Relaxed structures: TiSi2C3

In TiSi2C3, every Ti atom was replaced by Ta or W. Each began in the structure of TiSi2C3, and the atoms and the lattice relaxed within its symmetry.

TiSi2C3 (P3m1), relaxed in LDA (Quantum ESPRESSO):
{"group": "P3m1", "cell": {"a": 3.116, "c": 7.796}, "sites": [["C", "1a", 0, 0, 0.0163], ["C", "1b", "1/3", "2/3", 0.6511], ["C", "1c", "2/3", "1/3", 0.3342], ["Si", "1a", 0, 0, 0.2562], ["Si", "1c", "2/3", "1/3", 0.5778], ["Ti", "1b", "1/3", "2/3", 0.9144]]}

TiSi2C3 (P3m1), relaxed in TM (VASP):
{"group": "P3m1", "cell": {"a": 3.136, "c": 7.86}, "sites": [["C", "1a", 0, 0, 0.0183], ["C", "1b", "1/3", "2/3", 0.6496], ["C", "1c", "2/3", "1/3", 0.3342], ["Si", "1a", 0, 0, 0.2569], ["Si", "1c", "2/3", "1/3", 0.5766], ["Ti", "1b", "1/3", "2/3", 0.9144]]}

TaSi2C3 (P3m1), relaxed in r2SCAN (VASP):
{"group": "P3m1", "cell": {"a": 3.165, "c": 8.056}, "sites": [["C", "1a", 0, 0, 0.0253], ["C", "1b", "1/3", "2/3", 0.643], ["C", "1c", "2/3", "1/3", 0.3341], ["Si", "1a", 0, 0, 0.2616], ["Si", "1c", "2/3", "1/3", 0.574], ["Ta", "1b", "1/3", "2/3", 0.912]]}

TaSi2C3 (P3m1), relaxed in LDA (Quantum ESPRESSO):
{"group": "P3m1", "cell": {"a": 3.134, "c": 7.997}, "sites": [["C", "1a", 0, 0, 0.025], ["C", "1b", "1/3", "2/3", 0.6436], ["C", "1c", "2/3", "1/3", 0.3342], ["Si", "1a", 0, 0, 0.262], ["Si", "1c", "2/3", "1/3", 0.5741], ["Ta", "1b", "1/3", "2/3", 0.9111]]}

TaSi2C3 (P3m1), relaxed in TM (VASP):
{"group": "P3m1", "cell": {"a": 3.15, "c": 8.037}, "sites": [["C", "1a", 0, 0, 0.0261], ["C", "1b", "1/3", "2/3", 0.6423], ["C", "1c", "2/3", "1/3", 0.3341], ["Si", "1a", 0, 0, 0.2626], ["Si", "1c", "2/3", "1/3", 0.574], ["Ta", "1b", "1/3", "2/3", 0.9109]]}

WSi2C3 (P3m1), relaxed in LDA (Quantum ESPRESSO):
{"group": "P3m1", "cell": {"a": 3.068, "c": 8.041}, "sites": [["C", "1a", 0, 0, 0.0258], ["C", "1b", "1/3", "2/3", 0.6461], ["C", "1c", "2/3", "1/3", 0.3352], ["Si", "1a", 0, 0, 0.2623], ["Si", "1c", "2/3", "1/3", 0.5735], ["W", "1b", "1/3", "2/3", 0.9072]]}

TaSi2C3 (P3m1), held on the lattice of TiSi2C3, relaxed in r2SCAN (VASP):
{"group": "P3m1", "cell": {"a": 3.147, "c": 7.868}, "sites": [["C", "1a", 0, 0, 0.0251], ["C", "1b", "1/3", "2/3", 0.6418], ["C", "1c", "2/3", "1/3", 0.334], ["Si", "1a", 0, 0, 0.2625], ["Si", "1c", "2/3", "1/3", 0.5748], ["Ta", "1b", "1/3", "2/3", 0.9118]]}

TaSi2C3 (P3m1), held on the lattice of TiSi2C3, relaxed in PBEsol (VASP):
{"group": "P3m1", "cell": {"a": 3.139, "c": 7.853}, "sites": [["C", "1a", 0, 0, 0.0245], ["C", "1b", "1/3", "2/3", 0.6423], ["C", "1c", "2/3", "1/3", 0.3338], ["Si", "1a", 0, 0, 0.263], ["Si", "1c", "2/3", "1/3", 0.5751], ["Ta", "1b", "1/3", "2/3", 0.9112]]}

TaSi2C3 (P3m1), held on the lattice of TiSi2C3, relaxed in LDA (Quantum ESPRESSO):
{"group": "P3m1", "cell": {"a": 3.116, "c": 7.796}, "sites": [["C", "1a", 0, 0, 0.0248], ["C", "1b", "1/3", "2/3", 0.6421], ["C", "1c", "2/3", "1/3", 0.3339], ["Si", "1a", 0, 0, 0.2631], ["Si", "1c", "2/3", "1/3", 0.575], ["Ta", "1b", "1/3", "2/3", 0.9111]]}

TaSi2C3 (P3m1), held on the lattice of TiSi2C3, relaxed in TM (VASP):
{"group": "P3m1", "cell": {"a": 3.137, "c": 7.86}, "sites": [["C", "1a", 0, 0, 0.0258], ["C", "1b", "1/3", "2/3", 0.641], ["C", "1c", "2/3", "1/3", 0.3339], ["Si", "1a", 0, 0, 0.2636], ["Si", "1c", "2/3", "1/3", 0.5749], ["Ta", "1b", "1/3", "2/3", 0.9108]]}
